Relaxed structures: Fe3Ge

In Fe3Ge, one Fe atom in 24 (next to 4 Fe and 4 Ge) was replaced by Co or Ni. All runs used one cell of 32 atoms, in which the atoms and the lattice relaxed.

Co substituting for Fe (next to 4 Fe and 4 Ge) in Fe3Ge (Fm-3m), 1 in 24, spin-polarized, relaxed in r2SCAN:
{"group": "F-43m", "cell": {"a": 11.505}, "sites": [["Co", "4a", 0, 0, 0], ["Fe", "4b", 0, 0, 0.5], ["Fe", "4c", 0.25, 0.25, 0.25], ["Fe", "4d", 0.25, 0.25, 0.75], ["Fe", "16e", 0.1249, 0.1249, 0.6249], ["Fe", "16e", 0.1251, 0.1251, 0.1251], ["Fe", "24f", 0, 0, 0.2511], ["Fe", "24g", 0.001, 0.25, 0.75], ["Ge", "16e", 0.1227, 0.1227, 0.8773], ["Ge", "16e", 0.1254, 0.1254, 0.3746]]}

Co substituting for Fe (next to 4 Fe and 4 Ge) in Fe3Ge (Fm-3m), 1 in 24, spin-polarized, relaxed in PBEsol:
{"group": "F-43m", "cell": {"a": 11.26}, "sites": [["Co", "4a", 0, 0, 0], ["Fe", "4b", 0, 0, 0.5], ["Fe", "4c", 0.25, 0.25, 0.25], ["Fe", "4d", 0.25, 0.25, 0.75], ["Fe", "16e", 0.125, 0.125, 0.625], ["Fe", "16e", 0.1256, 0.1256, 0.1256], ["Fe", "24f", 0, 0, 0.2496], ["Fe", "24g", 0.0002, 0.25, 0.75], ["Ge", "16e", 0.1246, 0.1246, 0.3754], ["Ge", "16e", 0.1249, 0.1249, 0.8751]]}

Co substituting for Fe (next to 4 Fe and 4 Ge) in Fe3Ge (Fm-3m), 1 in 24, spin-polarized, relaxed in r2SCAN+rVV10:
{"group": "F-43m", "cell": {"a": 11.451}, "sites": [["Co", "4a", 0, 0, 0], ["Fe", "4b", 0, 0, 0.5], ["Fe", "4c", 0.25, 0.25, 0.25], ["Fe", "4d", 0.25, 0.25, 0.75], ["Fe", "16e", 0.1249, 0.1249, 0.6249], ["Fe", "16e", 0.1252, 0.1252, 0.1252], ["Fe", "24f", 0, 0, 0.251], ["Fe", "24g", 0.001, 0.25, 0.75], ["Ge", "16e", 0.123, 0.123, 0.877], ["Ge", "16e", 0.1253, 0.1253, 0.3747]]}

Ni substituting for Fe (next to 4 Fe and 4 Ge) in Fe3Ge (Fm-3m), 1 in 24, spin-polarized, relaxed in r2SCAN:
{"group": "F-43m", "cell": {"a": 11.508}, "sites": [["Fe", "4b", 0, 0, 0.5], ["Fe", "4c", 0.25, 0.25, 0.25], ["Fe", "4d", 0.25, 0.25, 0.75], ["Fe", "16e", 0.1247, 0.1247, 0.6247], ["Fe", "16e", 0.1265, 0.1265, 0.1265], ["Fe", "24f", 0, 0, 0.25], ["Fe", "24g", 0.0011, 0.25, 0.75], ["Ge", "16e", 0.1234, 0.1234, 0.8766], ["Ge", "16e", 0.1242, 0.1242, 0.3758], ["Ni", "4a", 0, 0, 0]]}

Ni substituting for Fe (next to 4 Fe and 4 Ge) in Fe3Ge (Fm-3m), 1 in 24, spin-polarized, relaxed in PBEsol:
{"group": "F-43m", "cell": {"a": 11.265}, "sites": [["Fe", "4b", 0, 0, 0.5], ["Fe", "4c", 0.25, 0.25, 0.25], ["Fe", "4d", 0.25, 0.25, 0.75], ["Fe", "16e", 0.125, 0.125, 0.625], ["Fe", "16e", 0.1268, 0.1268, 0.1268], ["Fe", "24f", 0, 0, 0.2486], ["Fe", "24g", 0.0004, 0.25, 0.75], ["Ge", "16e", 0.1241, 0.1241, 0.3759], ["Ge", "16e", 0.1253, 0.1253, 0.8747], ["Ni", "4a", 0, 0, 0]]}

Ni substituting for Fe (next to 4 Fe and 4 Ge) in Fe3Ge (Fm-3m), 1 in 24, spin-polarized, relaxed in r2SCAN+rVV10:
{"group": "F-43m", "cell": {"a": 11.459}, "sites": [["Fe", "4b", 0, 0, 0.5], ["Fe", "4c", 0.25, 0.25, 0.25], ["Fe", "4d", 0.25, 0.25, 0.75], ["Fe", "16e", 0.1247, 0.1247, 0.6247], ["Fe", "16e", 0.1265, 0.1265, 0.1265], ["Fe", "24f", 0, 0, 0.25], ["Fe", "24g", 0.0012, 0.25, 0.75], ["Ge", "16e", 0.1235, 0.1235, 0.8765], ["Ge", "16e", 0.1241, 0.1241, 0.3759], ["Ni", "4a", 0, 0, 0]]}
